Relaxed structures: Sr2SI2

In Sr2SI2, every I atom was replaced by Cl or Br. Each began in the structure of Sr2SI2, and the atoms and the lattice relaxed within its symmetry.

Sr2SBr2 (Ibam), held on the lattice of Sr2SI2, relaxed in PBE (VASP):
{"group": "Ibam", "cell": {"a": 8.267, "b": 12.623, "c": 7.824}, "sites": [["Br", "8j", 0.0959, 0.1537, 0.5], ["S", "4b", 0, 0.5, 0.25], ["Sr", "8j", 0.2089, 0.4018, 0.5]]}
